Relaxed structures: Na2SeO

Films of Na2SeO with (110) faces were cut to different thicknesses. Each has the bulk's composition, and bare surfaces. Indices refer to the conventional cell of the ordered crystal (P4/mmm). The in-plane lattice was held at the bulk's, and all atoms relaxed.

The (110) surface of Na2SeO (P4/mmm), 4.1 Å film, relaxed in PBE (Quantum ESPRESSO):
8
Lattice="7.7908 0 0 0 4.1246 0 0 0 15.0622" pbc="T T F"
O 0 0 6.422
Na 1.258 2.062 6.462
Na 6.533 2.062 6.462
Se 3.895 0 6.874
Se 3.895 2.062 8.188
Na 1.258 0 8.6
Na 6.533 0 8.6
O 0 2.062 8.641

The (110) surface of Na2SeO (P4/mmm), 6.2 Å film, relaxed in PBE (Quantum ESPRESSO):
12
Lattice="7.7908 0 0 0 4.1246 0 0 0 17.1244" pbc="T T F"
Na 1.337 2.062 6.396
Na 6.454 2.062 6.396
O 0 0 6.453
Se 3.895 0 6.748
Na 1.266 0 8.562
Na 6.524 0 8.562
O 0 2.062 8.562
Se 3.895 2.062 8.562
Se 3.895 0 10.376
O 0 0 10.671
Na 1.337 2.062 10.729
Na 6.454 2.062 10.729

The (110) surface of Na2SeO (P4/mmm), 8.2 Å film, relaxed in PBE (Quantum ESPRESSO):
16
Lattice="7.7908 0 0 0 4.1246 0 0 0 19.1866" pbc="T T F"
O 0 0 6.374
Na 1.293 2.062 6.384
Na 6.497 2.062 6.384
Se 3.895 0 7.033
Na 1.235 0 8.516
Na 6.556 0 8.516
O 0 2.062 8.532
Se 3.895 2.062 8.657
Se 3.895 0 10.529
O 0 0 10.654
Na 1.235 2.062 10.671
Na 6.556 2.062 10.671
Se 3.895 2.062 12.153
Na 1.293 0 12.802
Na 6.497 0 12.802
O 0 2.062 12.813
